Relaxed structures: Sn2WMoS8

In Sn2WMoS8, one S atom in 32 (site 5 of 8) was replaced by Cl or Sb. All runs used one cell of 48 atoms, in which the atoms and the lattice relaxed.

Sn2WMoS8 (P3m1), relaxed in r2SCAN+D3(BJ) (our DFT code):
{"group": "P3m1", "cell": {"a": 3.37, "c": 24.564}, "sites": [["Mo", "1b", "1/3", "2/3", 0.1234], ["S", "1b", "1/3", "2/3", 0.3058], ["S", "1b", "1/3", "2/3", 0.4383], ["S", "1b", "1/3", "2/3", 0.8163], ["S", "1b", "1/3", "2/3", 0.9382], ["S", "1c", "2/3", "1/3", 0.0625], ["S", "1c", "2/3", "1/3", 0.1843], ["S", "1c", "2/3", "1/3", 0.561], ["S", "1c", "2/3", "1/3", 0.6935], ["Sn", "1b", "1/3", "2/3", 0.6272], ["Sn", "1c", "2/3", "1/3", 0.3721], ["W", "1c", "2/3", "1/3", 0.8773]]}

Sn2WMoS8 (P3m1), relaxed in rVV10 (our DFT code):
{"group": "P3m1", "cell": {"a": 3.431, "c": 24.467}, "sites": [["Mo", "1c", "2/3", "1/3", 0.8762], ["S", "1a", 0, 0, 0.3057], ["S", "1a", 0, 0, 0.4414], ["S", "1a", 0, 0, 0.8143], ["S", "1a", 0, 0, 0.938], ["S", "1c", "2/3", "1/3", 0.0612], ["S", "1c", "2/3", "1/3", 0.1851], ["S", "1c", "2/3", "1/3", 0.5593], ["S", "1c", "2/3", "1/3", 0.6951], ["Sn", "1a", 0, 0, 0.6271], ["Sn", "1c", "2/3", "1/3", 0.3737], ["W", "1a", 0, 0, 0.1231]]}

Sn2WMoS8 (P3m1), relaxed in vdW-DF3-opt1 (Quantum ESPRESSO):
{"group": "P3m1", "cell": {"a": 3.372, "c": 24.115}, "sites": [["Mo", "1c", "2/3", "1/3", 0.1245], ["S", "1a", 0, 0, 0.0624], ["S", "1a", 0, 0, 0.1868], ["S", "1a", 0, 0, 0.5572], ["S", "1a", 0, 0, 0.6939], ["S", "1c", "2/3", "1/3", 0.3051], ["S", "1c", "2/3", "1/3", 0.4418], ["S", "1c", "2/3", "1/3", 0.814], ["S", "1c", "2/3", "1/3", 0.9389], ["Sn", "1a", 0, 0, 0.3735], ["Sn", "1c", "2/3", "1/3", 0.6255], ["W", "1a", 0, 0, 0.8765]]}

Sn2WMoS8 (P3m1), relaxed in r2SCAN+D3(BJ)-ATM+SOC (our DFT code):
{"group": "P3m1", "cell": {"a": 3.374, "c": 24.784}, "sites": [["Mo", "1c", "2/3", "1/3", 0.1234], ["S", "1b", "1/3", "2/3", 0.063], ["S", "1b", "1/3", "2/3", 0.1837], ["S", "1b", "1/3", "2/3", 0.5617], ["S", "1b", "1/3", "2/3", 0.6929], ["S", "1c", "2/3", "1/3", 0.3064], ["S", "1c", "2/3", "1/3", 0.4377], ["S", "1c", "2/3", "1/3", 0.8168], ["S", "1c", "2/3", "1/3", 0.9377], ["Sn", "1b", "1/3", "2/3", 0.3721], ["Sn", "1c", "2/3", "1/3", 0.6272], ["W", "1b", "1/3", "2/3", 0.8773]]}

Sn2WMoS8 (P3m1), relaxed in HSE06+D3(BJ) (our DFT code):
{"group": "P3m1", "cell": {"a": 3.323, "c": 23.716}, "sites": [["Mo", "1c", "2/3", "1/3", 0.1234], ["S", "1b", "1/3", "2/3", 0.0607], ["S", "1b", "1/3", "2/3", 0.186], ["S", "1b", "1/3", "2/3", 0.5594], ["S", "1b", "1/3", "2/3", 0.6958], ["S", "1c", "2/3", "1/3", 0.3037], ["S", "1c", "2/3", "1/3", 0.4401], ["S", "1c", "2/3", "1/3", 0.8141], ["S", "1c", "2/3", "1/3", 0.9402], ["Sn", "1b", "1/3", "2/3", 0.3719], ["Sn", "1c", "2/3", "1/3", 0.6276], ["W", "1b", "1/3", "2/3", 0.8771]]}

Sn2WMoS8 (P3m1), relaxed in optB88-vdW (CP2K):
{"group": "P3m1", "cell": {"a": 3.429, "c": 24.466}, "sites": [["Mo", "1c", "2/3", "1/3", 0.8759], ["S", "1a", 0, 0, 0.3058], ["S", "1a", 0, 0, 0.4421], ["S", "1a", 0, 0, 0.8139], ["S", "1a", 0, 0, 0.9378], ["S", "1c", "2/3", "1/3", 0.0619], ["S", "1c", "2/3", "1/3", 0.185], ["S", "1c", "2/3", "1/3", 0.5586], ["S", "1c", "2/3", "1/3", 0.6949], ["Sn", "1a", 0, 0, 0.6266], ["Sn", "1c", "2/3", "1/3", 0.3741], ["W", "1a", 0, 0, 0.1234]]}

Cl substituting for S (site 5 of 8) in Sn2WMoS8 (P3m1), 1 in 32, relaxed in r2SCAN+D3(BJ) (our DFT code):
{"group": "P3m1", "cell": {"a": 6.759, "c": 24.515}, "sites": [["Cl", "1a", 0, 0, 0.8125], ["Mo", "1b", "1/3", "2/3", 0.8777], ["Mo", "3d", 0.3405, 0.1703, 0.8765], ["S", "1a", 0, 0, 0.3068], ["S", "1a", 0, 0, 0.4395], ["S", "1a", 0, 0, 0.935], ["S", "1b", "1/3", "2/3", 0.0618], ["S", "1b", "1/3", "2/3", 0.1838], ["S", "1b", "1/3", "2/3", 0.5613], ["S", "1b", "1/3", "2/3", 0.6942], ["S", "3d", 0.0001, 0.5001, 0.4394], ["S", "3d", 0.0006, 0.5003, 0.8167], ["S", "3d", 0.3331, 0.1666, 0.694], ["S", "3d", 0.3332, 0.1666, 0.0619], ["S", "3d", 0.3334, 0.1667, 0.1839], ["S", "3d", 0.334, 0.167, 0.5612], ["S", "3d", 0.5001, 0.0002, 0.3067], ["S", "3d", 0.5019, 0.0037, 0.9378], ["Sn", "1a", 0, 0, 0.627], ["Sn", "1b", "1/3", "2/3", 0.3731], ["Sn", "3d", 0.0002, 0.5001, 0.6275], ["Sn", "3d", 0.3334, 0.1667, 0.3732], ["W", "1a", 0, 0, 0.1229], ["W", "3d", 0.5, 0, 0.1228]]}

Cl substituting for S (site 5 of 8) in Sn2WMoS8 (P3m1), 1 in 32, relaxed in rVV10 (our DFT code):
{"group": "P3m1", "cell": {"a": 6.882, "c": 24.417}, "sites": [["Cl", "1a", 0, 0, 0.8109], ["Mo", "1b", "1/3", "2/3", 0.8773], ["Mo", "3d", 0.3409, 0.1704, 0.8761], ["S", "1a", 0, 0, 0.306], ["S", "1a", 0, 0, 0.4421], ["S", "1a", 0, 0, 0.9354], ["S", "1b", "1/3", "2/3", 0.0612], ["S", "1b", "1/3", "2/3", 0.1852], ["S", "1b", "1/3", "2/3", 0.559], ["S", "1b", "1/3", "2/3", 0.6953], ["S", "3d", 0.0002, 0.5001, 0.8153], ["S", "3d", 0.0005, 0.5003, 0.4419], ["S", "3d", 0.3327, 0.1664, 0.6948], ["S", "3d", 0.3332, 0.1666, 0.0613], ["S", "3d", 0.3333, 0.1667, 0.1852], ["S", "3d", 0.3343, 0.1671, 0.5587], ["S", "3d", 0.5002, 0.0003, 0.3059], ["S", "3d", 0.5018, 0.0037, 0.9384], ["Sn", "1a", 0, 0, 0.6259], ["Sn", "1b", "1/3", "2/3", 0.3737], ["Sn", "3d", 0.0002, 0.5001, 0.6267], ["Sn", "3d", 0.3333, 0.1667, 0.3741], ["W", "1a", 0, 0, 0.1232], ["W", "3d", 0.5, 0, 0.1231]]}

Cl substituting for S (site 5 of 8) in Sn2WMoS8 (P3m1), 1 in 32, relaxed in vdW-DF3-opt1 (Quantum ESPRESSO):
{"group": "P3m1", "cell": {"a": 6.763, "c": 24.065}, "sites": [["Cl", "1a", 0, 0, 0.8108], ["Mo", "1b", "1/3", "2/3", 0.8765], ["Mo", "3d", 0.3399, 0.1699, 0.8754], ["S", "1a", 0, 0, 0.3066], ["S", "1a", 0, 0, 0.4436], ["S", "1a", 0, 0, 0.9354], ["S", "1b", "1/3", "2/3", 0.0613], ["S", "1b", "1/3", "2/3", 0.1861], ["S", "1b", "1/3", "2/3", 0.5578], ["S", "1b", "1/3", "2/3", 0.695], ["S", "3d", 0.0004, 0.5002, 0.8143], ["S", "3d", 0.0008, 0.5004, 0.4433], ["S", "3d", 0.3324, 0.1662, 0.6945], ["S", "3d", 0.3332, 0.1666, 0.0613], ["S", "3d", 0.3333, 0.1666, 0.1862], ["S", "3d", 0.3346, 0.1673, 0.5574], ["S", "3d", 0.5003, 0.0005, 0.3063], ["S", "3d", 0.5018, 0.0035, 0.9379], ["Sn", "1a", 0, 0, 0.625], ["Sn", "1b", "1/3", "2/3", 0.3745], ["Sn", "3d", 0.0003, 0.5001, 0.626], ["Sn", "3d", 0.3333, 0.1667, 0.3751], ["W", "1a", 0, 0, 0.1236], ["W", "3d", 0.5, 0, 0.1236]]}

Cl substituting for S (site 5 of 8) in Sn2WMoS8 (P3m1), 1 in 32, relaxed in optB88-vdW (CP2K):
{"group": "P3m1", "cell": {"a": 6.877, "c": 24.415}, "sites": [["Cl", "1a", 0, 0, 0.8109], ["Mo", "1b", "1/3", "2/3", 0.8772], ["Mo", "3d", 0.3408, 0.1704, 0.876], ["S", "1a", 0, 0, 0.3061], ["S", "1a", 0, 0, 0.4427], ["S", "1a", 0, 0, 0.9354], ["S", "1b", "1/3", "2/3", 0.0619], ["S", "1b", "1/3", "2/3", 0.1851], ["S", "1b", "1/3", "2/3", 0.5582], ["S", "1b", "1/3", "2/3", 0.695], ["S", "3d", 0.0002, 0.5001, 0.8151], ["S", "3d", 0.0005, 0.5002, 0.4425], ["S", "3d", 0.3328, 0.1664, 0.6946], ["S", "3d", 0.3332, 0.1666, 0.0619], ["S", "3d", 0.3333, 0.1667, 0.1851], ["S", "3d", 0.3343, 0.1671, 0.5579], ["S", "3d", 0.5002, 0.0003, 0.3059], ["S", "3d", 0.5018, 0.0035, 0.9383], ["Sn", "1a", 0, 0, 0.6254], ["Sn", "1b", "1/3", "2/3", 0.3741], ["Sn", "3d", 0.0002, 0.5001, 0.6262], ["Sn", "3d", 0.3333, 0.1667, 0.3745], ["W", "1a", 0, 0, 0.1235], ["W", "3d", 0.5, 0.0001, 0.1235]]}

Sb substituting for S (site 5 of 8) in Sn2WMoS8 (P3m1), 1 in 32, relaxed in r2SCAN+D3(BJ) (our DFT code) (doubtful):
{"group": "P3m1", "cell": {"a": 6.772, "c": 24.449}, "sites": [["Mo", "1b", "1/3", "2/3", 0.8765], ["Mo", "3d", 0.3431, 0.1716, 0.8776], ["S", "1a", 0, 0, 0.3057], ["S", "1a", 0, 0, 0.4385], ["S", "1a", 0, 0, 0.934], ["S", "1b", "1/3", "2/3", 0.0613], ["S", "1b", "1/3", "2/3", 0.1833], ["S", "1b", "1/3", "2/3", 0.5612], ["S", "1b", "1/3", "2/3", 0.6942], ["S", "3d", 0.0012, 0.5006, 0.3063], ["S", "3d", 0.0047, 0.5023, 0.9381], ["S", "3d", 0.3265, 0.1633, 0.5635], ["S", "3d", 0.3332, 0.1666, 0.0612], ["S", "3d", 0.3334, 0.1667, 0.1833], ["S", "3d", 0.341, 0.1705, 0.6971], ["S", "3d", 0.5004, 0.0009, 0.8167], ["S", "3d", 0.5007, 0.0013, 0.4391], ["Sb", "1a", 0, 0, 0.8], ["Sn", "1a", 0, 0, 0.6334], ["Sn", "1b", "1/3", "2/3", 0.3735], ["Sn", "3d", 0.3333, 0.1666, 0.3724], ["Sn", "3d", 0.5002, 0.0003, 0.6279], ["W", "1a", 0, 0, 0.1222], ["W", "3d", 0, 0.5, 0.1222]]}

Sb substituting for S (site 5 of 8) in Sn2WMoS8 (P3m1), 1 in 32, relaxed in rVV10 (our DFT code):
{"group": "P3m1", "cell": {"a": 6.895, "c": 24.407}, "sites": [["Mo", "1b", "1/3", "2/3", 0.8762], ["Mo", "3d", 0.3441, 0.1721, 0.8772], ["S", "1a", 0, 0, 0.3045], ["S", "1a", 0, 0, 0.4403], ["S", "1a", 0, 0, 0.934], ["S", "1b", "1/3", "2/3", 0.0611], ["S", "1b", "1/3", "2/3", 0.1849], ["S", "1b", "1/3", "2/3", 0.5578], ["S", "1b", "1/3", "2/3", 0.694], ["S", "3d", 0.0029, 0.5014, 0.3058], ["S", "3d", 0.0043, 0.5021, 0.9388], ["S", "3d", 0.3248, 0.1624, 0.561], ["S", "3d", 0.3331, 0.1665, 0.0611], ["S", "3d", 0.3335, 0.1667, 0.1849], ["S", "3d", 0.3428, 0.1714, 0.698], ["S", "3d", 0.5004, 0.0008, 0.8156], ["S", "3d", 0.5015, 0.0029, 0.4416], ["Sb", "1a", 0, 0, 0.7978], ["Sn", "1a", 0, 0, 0.6332], ["Sn", "1b", "1/3", "2/3", 0.3755], ["Sn", "3d", 0.0001, 0.5, 0.626], ["Sn", "3d", 0.3332, 0.1666, 0.3728], ["W", "1a", 0, 0, 0.123], ["W", "3d", 0, 0.5, 0.123]]}

Sb substituting for S (site 5 of 8) in Sn2WMoS8 (P3m1), 1 in 32, relaxed in BEEF-vdW (VASP):
{"group": "P3m1", "cell": {"a": 6.851, "c": 26.214}, "sites": [["Mo", "1b", "1/3", "2/3", 0.8773], ["Mo", "3d", 0.3429, 0.1715, 0.8788], ["S", "1a", 0, 0, 0.3093], ["S", "1a", 0, 0, 0.4346], ["S", "1a", 0, 0, 0.9312], ["S", "1b", "1/3", "2/3", 0.0635], ["S", "1b", "1/3", "2/3", 0.178], ["S", "1b", "1/3", "2/3", 0.5664], ["S", "1b", "1/3", "2/3", 0.6917], ["S", "3d", 0.0004, 0.5002, 0.3095], ["S", "3d", 0.0052, 0.5026, 0.9351], ["S", "3d", 0.3275, 0.1637, 0.5683], ["S", "3d", 0.3332, 0.1666, 0.0635], ["S", "3d", 0.3333, 0.1667, 0.178], ["S", "3d", 0.3398, 0.1699, 0.694], ["S", "3d", 0.5003, 0.0005, 0.4348], ["S", "3d", 0.5004, 0.0008, 0.8213], ["Sb", "1a", 0, 0, 0.8048], ["Sn", "1a", 0, 0, 0.634], ["Sn", "1b", "1/3", "2/3", 0.3725], ["Sn", "3d", 0.3333, 0.1667, 0.3721], ["Sn", "3d", 0.5001, 0.0003, 0.6293], ["W", "1a", 0, 0, 0.1207], ["W", "3d", 0, 0.5, 0.1207]]}

Sb substituting for S (site 5 of 8) in Sn2WMoS8 (P3m1), 1 in 32, relaxed in vdW-DF3-opt1 (Quantum ESPRESSO):
{"group": "P3m1", "cell": {"a": 6.773, "c": 23.967}, "sites": [["Mo", "1b", "1/3", "2/3", 0.8739], ["Mo", "3d", 0.3439, 0.172, 0.8747], ["S", "1a", 0, 0, 0.305], ["S", "1a", 0, 0, 0.4423], ["S", "1a", 0, 0, 0.9323], ["S", "1b", "1/3", "2/3", 0.0604], ["S", "1b", "1/3", "2/3", 0.1856], ["S", "1b", "1/3", "2/3", 0.5578], ["S", "1b", "1/3", "2/3", 0.6958], ["S", "3d", 0.0036, 0.5018, 0.9372], ["S", "3d", 0.0037, 0.5019, 0.3065], ["S", "3d", 0.3248, 0.1624, 0.5611], ["S", "3d", 0.333, 0.1665, 0.0604], ["S", "3d", 0.3335, 0.1668, 0.1857], ["S", "3d", 0.3416, 0.1708, 0.7001], ["S", "3d", 0.5007, 0.0013, 0.8128], ["S", "3d", 0.5017, 0.0035, 0.4438], ["Sb", "1a", 0, 0, 0.7947], ["Sn", "1a", 0, 0, 0.6336], ["Sn", "1b", "1/3", "2/3", 0.3771], ["Sn", "3d", 0.0004, 0.5002, 0.6269], ["Sn", "3d", 0.3333, 0.1667, 0.374], ["W", "1a", 0, 0, 0.1231], ["W", "3d", 0, 0.5, 0.123]]}

Sb substituting for S (site 5 of 8) in Sn2WMoS8 (P3m1), 1 in 32, relaxed in r2SCAN+D3(BJ)-ATM+SOC (our DFT code):
{"group": "P3m1", "cell": {"a": 6.779, "c": 24.685}, "sites": [["Mo", "1b", "1/3", "2/3", 0.8766], ["Mo", "3d", 0.343, 0.1715, 0.8778], ["S", "1a", 0, 0, 0.3064], ["S", "1a", 0, 0, 0.4379], ["S", "1a", 0, 0, 0.9335], ["S", "1b", "1/3", "2/3", 0.0618], ["S", "1b", "1/3", "2/3", 0.1827], ["S", "1b", "1/3", "2/3", 0.5618], ["S", "1b", "1/3", "2/3", 0.6935], ["S", "3d", 0.001, 0.5005, 0.3069], ["S", "3d", 0.0047, 0.5023, 0.9376], ["S", "3d", 0.3267, 0.1633, 0.5641], ["S", "3d", 0.3332, 0.1666, 0.0618], ["S", "3d", 0.3334, 0.1667, 0.1827], ["S", "3d", 0.341, 0.1705, 0.6963], ["S", "3d", 0.5004, 0.0008, 0.8173], ["S", "3d", 0.5006, 0.0011, 0.4384], ["Sb", "1a", 0, 0, 0.8008], ["Sn", "1a", 0, 0, 0.6333], ["Sn", "1b", "1/3", "2/3", 0.3734], ["Sn", "3d", 0.3333, 0.1666, 0.3724], ["Sn", "3d", 0.5002, 0.0003, 0.6278], ["W", "1a", 0, 0, 0.1223], ["W", "3d", 0, 0.5, 0.1222]]}

Sb substituting for S (site 5 of 8) in Sn2WMoS8 (P3m1), 1 in 32, relaxed in optB88-vdW (CP2K):
{"group": "P3m1", "cell": {"a": 6.893, "c": 24.422}, "sites": [["Mo", "1b", "1/3", "2/3", 0.8763], ["Mo", "3d", 0.3444, 0.1722, 0.8773], ["S", "1a", 0, 0, 0.3044], ["S", "1a", 0, 0, 0.4406], ["S", "1a", 0, 0, 0.9342], ["S", "1b", "1/3", "2/3", 0.062], ["S", "1b", "1/3", "2/3", 0.1849], ["S", "1b", "1/3", "2/3", 0.5564], ["S", "1b", "1/3", "2/3", 0.6932], ["S", "3d", 0.0035, 0.5017, 0.306], ["S", "3d", 0.0042, 0.5021, 0.9389], ["S", "3d", 0.3241, 0.1621, 0.56], ["S", "3d", 0.3331, 0.1665, 0.0619], ["S", "3d", 0.3335, 0.1668, 0.1849], ["S", "3d", 0.3437, 0.1718, 0.6974], ["S", "3d", 0.5005, 0.0011, 0.8156], ["S", "3d", 0.5017, 0.0035, 0.4423], ["Sb", "1a", 0, 0, 0.7982], ["Sn", "1a", 0, 0, 0.6331], ["Sn", "1b", "1/3", "2/3", 0.3764], ["Sn", "3d", 0.0002, 0.5001, 0.6249], ["Sn", "3d", 0.3332, 0.1666, 0.373], ["W", "1a", 0, 0, 0.1235], ["W", "3d", 0.5, 0, 0.1234]]}
